Relaxed structures: V2BC

In V2BC, every V atom was replaced by Fe, Nb or Mo. Each began in the structure of V2BC, and the atoms and the lattice relaxed within its symmetry.

V2BC (Amm2), relaxed in r2SCAN (our DFT code):
{"group": "Amm2", "cell": {"a": 2.867, "b": 3.041, "c": 7.849}, "sites": [["B", "2b", 0.5, 0, 0.4394], ["C", "2a", 0, 0, 0.5615], ["V", "2a", 0, 0, 0.8535], ["V", "2b", 0.5, 0, 0.1456]]}

V2BC (Amm2), relaxed in PBEsol (our DFT code):
{"group": "Amm2", "cell": {"a": 2.857, "b": 3.019, "c": 7.816}, "sites": [["B", "2a", 0, 0, 0.4392], ["C", "2b", 0.5, 0, 0.5616], ["V", "2a", 0, 0, 0.1455], ["V", "2b", 0.5, 0, 0.8537]]}

V2BC (Amm2), relaxed in WC (GPAW):
{"group": "Amm2", "cell": {"a": 2.861, "b": 3.038, "c": 7.846}, "sites": [["B", "2a", 0, 0, 0.4398], ["C", "2b", 0.5, 0, 0.5611], ["V", "2a", 0, 0, 0.1457], ["V", "2b", 0.5, 0, 0.8534]]}

V2BC (Amm2), relaxed in r2SCAN+rVV10 (our DFT code):
{"group": "Amm2", "cell": {"a": 2.864, "b": 3.035, "c": 7.837}, "sites": [["B", "2a", 0, 0, 0.4392], ["C", "2b", 0.5, 0, 0.5618], ["V", "2a", 0, 0, 0.1457], ["V", "2b", 0.5, 0, 0.8534]]}

V2BC (Amm2), relaxed in HSE06 (our DFT code):
{"group": "Amm2", "cell": {"a": 2.865, "b": 3.015, "c": 7.766}, "sites": [["B", "2b", 0.5, 0, 0.4388], ["C", "2a", 0, 0, 0.5625], ["V", "2a", 0, 0, 0.8534], ["V", "2b", 0.5, 0, 0.1453]]}

Fe2BC (Amm2), spin-polarized, relaxed in PBEsol (our DFT code):
{"group": "Amm2", "cell": {"a": 2.743, "b": 3.091, "c": 7.088}, "sites": [["B", "2b", 0.5, 0, 0.436], ["C", "2a", 0, 0, 0.5718], ["Fe", "2a", 0, 0, 0.8496], ["Fe", "2b", 0.5, 0, 0.1426]]}

Fe2BC (Amm2), spin-polarized, relaxed in WC (GPAW):
{"group": "Amm2", "cell": {"a": 2.746, "b": 3.134, "c": 7.125}, "sites": [["B", "2a", 0, 0, 0.4374], ["C", "2b", 0.5, 0, 0.57], ["Fe", "2a", 0, 0, 0.1439], ["Fe", "2b", 0.5, 0, 0.8487]]}

Fe2BC (Amm2), spin-polarized, relaxed in r2SCAN+rVV10 (our DFT code):
{"group": "Amm2", "cell": {"a": 2.766, "b": 3.142, "c": 7.599}, "sites": [["B", "2a", 0, 0, 0.4465], ["C", "2b", 0.5, 0, 0.5562], ["Fe", "2a", 0, 0, 0.1512], ["Fe", "2b", 0.5, 0, 0.846]]}

Fe2BC (Amm2), spin-polarized, relaxed in HSE06 (our DFT code):
{"group": "Amm2", "cell": {"a": 2.778, "b": 3.225, "c": 7.868}, "sites": [["B", "2a", 0, 0, 0.4486], ["C", "2b", 0.5, 0, 0.5508], ["Fe", "2a", 0, 0, 0.1547], ["Fe", "2b", 0.5, 0, 0.846]]}

Nb2BC (Amm2), unstable to distortion according to a learned potential, relaxed in PBEsol (our DFT code):
{"group": "Amm2", "cell": {"a": 3.079, "b": 3.262, "c": 8.553}, "sites": [["B", "2a", 0, 0, 0.4427], ["C", "2b", 0.5, 0, 0.5577], ["Nb", "2a", 0, 0, 0.1432], ["Nb", "2b", 0.5, 0, 0.8564]]}

Nb2BC (Amm2), unstable to distortion according to a learned potential, relaxed in WC (GPAW):
{"group": "Amm2", "cell": {"a": 3.078, "b": 3.265, "c": 8.556}, "sites": [["B", "2a", 0, 0, 0.4427], ["C", "2b", 0.5, 0, 0.5576], ["Nb", "2a", 0, 0, 0.1432], ["Nb", "2b", 0.5, 0, 0.8564]]}

Nb2BC (Amm2), unstable to distortion according to a learned potential, relaxed in r2SCAN+rVV10 (our DFT code):
{"group": "Amm2", "cell": {"a": 3.092, "b": 3.283, "c": 8.584}, "sites": [["B", "2b", 0.5, 0, 0.4424], ["C", "2a", 0, 0, 0.5582], ["Nb", "2a", 0, 0, 0.8562], ["Nb", "2b", 0.5, 0, 0.1432]]}

Nb2BC (Amm2), unstable to distortion according to a learned potential, relaxed in HSE06 (our DFT code):
{"group": "Amm2", "cell": {"a": 3.089, "b": 3.267, "c": 8.532}, "sites": [["B", "2a", 0, 0, 0.4424], ["C", "2b", 0.5, 0, 0.5581], ["Nb", "2a", 0, 0, 0.1429], ["Nb", "2b", 0.5, 0, 0.8565]]}

Mo2BC (Amm2), relaxed in PBEsol (our DFT code):
{"group": "Amm2", "cell": {"a": 2.918, "b": 3.362, "c": 8.067}, "sites": [["B", "2b", 0.5, 0, 0.4434], ["C", "2a", 0, 0, 0.5609], ["Mo", "2a", 0, 0, 0.855], ["Mo", "2b", 0.5, 0, 0.1408]]}

Mo2BC (Amm2), relaxed in WC (GPAW):
{"group": "Amm2", "cell": {"a": 2.913, "b": 3.384, "c": 8.071}, "sites": [["B", "2b", 0.5, 0, 0.4439], ["C", "2a", 0, 0, 0.5605], ["Mo", "2a", 0, 0, 0.8546], ["Mo", "2b", 0.5, 0, 0.1411]]}

Mo2BC (Amm2), relaxed in r2SCAN+rVV10 (our DFT code):
{"group": "Amm2", "cell": {"a": 2.916, "b": 3.408, "c": 8.058}, "sites": [["B", "2a", 0, 0, 0.444], ["C", "2b", 0.5, 0, 0.5607], ["Mo", "2a", 0, 0, 0.1408], ["Mo", "2b", 0.5, 0, 0.8544]]}

Mo2BC (Amm2), relaxed in HSE06 (our DFT code):
{"group": "Amm2", "cell": {"a": 2.915, "b": 3.388, "c": 7.999}, "sites": [["B", "2b", 0.5, 0, 0.4439], ["C", "2a", 0, 0, 0.5607], ["Mo", "2a", 0, 0, 0.8551], ["Mo", "2b", 0.5, 0, 0.1403]]}

Nb2BC (Amm2), held on the lattice of V2BC, relaxed in r2SCAN (our DFT code):
{"group": "Amm2", "cell": {"a": 2.867, "b": 3.04, "c": 7.849}, "sites": [["B", "2a", 0, 0, 0.442], ["C", "2b", 0.5, 0, 0.5595], ["Nb", "2a", 0, 0, 0.1452], ["Nb", "2b", 0.5, 0, 0.8533]]}

Nb2BC (Amm2), held on the lattice of V2BC, relaxed in PBEsol (our DFT code):
{"group": "Amm2", "cell": {"a": 2.857, "b": 3.019, "c": 7.816}, "sites": [["B", "2b", 0.5, 0, 0.4419], ["C", "2a", 0, 0, 0.5596], ["Nb", "2a", 0, 0, 0.8532], ["Nb", "2b", 0.5, 0, 0.1453]]}

Nb2BC (Amm2), held on the lattice of V2BC, relaxed in WC (GPAW):
{"group": "Amm2", "cell": {"a": 2.861, "b": 3.038, "c": 7.846}, "sites": [["B", "2a", 0, 0, 0.442], ["C", "2b", 0.5, 0, 0.5596], ["Nb", "2a", 0, 0, 0.1452], ["Nb", "2b", 0.5, 0, 0.8533]]}

Nb2BC (Amm2), held on the lattice of V2BC, relaxed in r2SCAN+rVV10 (our DFT code):
{"group": "Amm2", "cell": {"a": 2.864, "b": 3.035, "c": 7.837}, "sites": [["B", "2b", 0.5, 0, 0.4419], ["C", "2a", 0, 0, 0.5596], ["Nb", "2a", 0, 0, 0.8532], ["Nb", "2b", 0.5, 0, 0.1453]]}

Nb2BC (Amm2), held on the lattice of V2BC, relaxed in HSE06 (our DFT code):
{"group": "Amm2", "cell": {"a": 2.865, "b": 3.015, "c": 7.766}, "sites": [["B", "2a", 0, 0, 0.4416], ["C", "2b", 0.5, 0, 0.56], ["Nb", "2a", 0, 0, 0.1449], ["Nb", "2b", 0.5, 0, 0.8536]]}
